Trigonal Ga7N3As3Bi from first principles

This crystal was modelled from Ga7N3As3Sb (R3m; itself made from GaAs by substitution) by replacing Sb by Bi.

Method
PBE: plane-wave DFT (VASP), gave the structure
MACE-MPA-0: machine-learned potential, relaxed for itself

Computing times, on virtual CPUs of a shared server
Method | k-points | One run
PBE (VASP) | 9×9×9 | 4.4 min on 12 CPUs
MACE-MPA-0 | n/a | under 1 s on 1 CPU
One run is the wall time to compute the 14-atom cell from scratch, at fixed geometry with those k-points, plus any analysis of its bands, orbitals and charges, which differs between methods.

An atom moved by 0.8 Å as the cell relaxed, so its bonds may not be those that it was built with. A machine-learned potential finds that this structure, once disturbed, distorts and gains at least 5 meV per atom. The density of states is a broadened average over interpolated bands, and can be 20% or more from the value at the Fermi level itself.

Structure
data_Ga7N3As3Bi
_symmetry_space_group_name_H-M 'R3m'
_symmetry_Int_Tables_number 160
_cell_length_a 3.559
_cell_length_b 3.559
_cell_length_c 73.857
_cell_angle_alpha 90
_cell_angle_beta 90
_cell_angle_gamma 120
loop_
_atom_site_label
_atom_site_fract_x
_atom_site_fract_y
_atom_site_fract_z
N1 0 0 0.038
N2 0 0 0.4548
N3 0 0 0.6213
Ga1 0 0 0.0113
Ga2 0 0 0.7119
Ga3 0 0 0.4284
Ga4 0 0 0.1294
Ga5 0 0 0.8463
Ga6 0 0 0.5932
Ga7 0 0 0.2945
As1 0 0 0.7458
As2 0 0 0.1629
As3 0 0 0.3287
Bi1 0 0 0.8836

Stability
At 0 K, MACE-MPA-0 finds it unstable, with imaginary vibration in a supercell of 56 atoms (down to 56i cm⁻¹).

Properties
Property | Method and value
Formation energy (eV/atom) | PBE gives 0.001, MACE-MPA-0 gives −0.077
Volume per atom (Å³) | PBE gives 19.29, MACE-MPA-0 gives 19.72
Bulk modulus (GPa) | MACE-MPA-0 gives 39
Density of states within 0.4 eV of E_F (states/eV per atom) | PBE gives 0.20

It has no band gap in PBE.